Crystal record: La4O4TeS (Cmmm)

La4O4TeS was modelled from Bi2O2Te (I4/mmm) by replacing 50% of the Te by S in an ordered pattern, then replacing Bi by La.

How was it computed?
Our DFT code relaxed the cell in r2SCAN, with our DFT code's soft PAW datasets, plane waves to 500 eV, Gaussian smearing of 0.1 eV. A copy was also relaxed with the hybrid HSE06 (our DFT code), PBEsol (our DFT code) and the machine-learned potential SevenNet-0.

Computing times, on virtual CPUs of a shared AMD EPYC server
Method | k-points | One run
r2SCAN (our DFT code) | 6×6×6 | 87 s on 1 CPU
r2SCAN (VASP) | 6×6×6 | not given
PBEsol (our DFT code) | 6×6×6 | 52 s on 1 CPU
r2SCAN+rVV10 (our DFT code) | 6×6×6 | 72 s on 1 CPU
MVS (VASP) | 6×6×6 | not given
DD-r2SCANH (VASP) | 3×3×3 | not given
HSE06 (our DFT code) | 6×6×6 | 91 s on 6 CPUs
SevenNet-0 | n/a | under 1 s on 1 CPU
One run is the wall time to compute the 10-atom cell from scratch, at fixed geometry with those k-points, plus any analysis of its bands, orbitals and charges, which differs between methods. One run of DD-r2SCANH (VASP) leaves out the run for its permittivity.

Spin-orbit coupling is left out of the properties listed below, though the crystal holds Te. The formation energy's elemental references include the S8 molecule.

Where are the atoms?
Orthorhombic, Cmmm (No. 65), with a = 5.737 Å, b = 12.907 Å, c = 5.737 Å
O 8m (1/4, 1/4, 0.250)
S 2a (0, 0, 0)
Te 2c (0, 1/2, 1/2)
La 4j (0, 0.1547, 1/2), 4i (0, 0.3452, 0)

What is known of its stability?
At 0 K, r2SCAN finds no imaginary vibration at the zone centre, though SevenNet-0 finds it unstable, with imaginary vibration at the zone centre (down to 34i cm⁻¹).

What does the calculation predict?
Property | r2SCAN | HSE06 | PBEsol | SevenNet-0
Band gap (eV) | 2.79 | 3.27 | 2.33 | n/a
Formation energy (eV/atom) | −3.329 | −3.196 | −3.072 | −3.075
Volume per atom (Å³) | 21.24 | 21.12 | 20.47 | 21.33
Bulk modulus (GPa) | n/a | 74 | 75 | 70
Harmonic-mean electron mass (m_e) | n/a | 0.547 | 0.656 | n/a
Harmonic-mean hole mass (m_e) | 0.71 | 0.64 | n/a | n/a
Shear modulus (GPa) | n/a | 28 | 30 | 19

In r2SCAN the gap is indirect; the valence edge is mainly S p and Te p.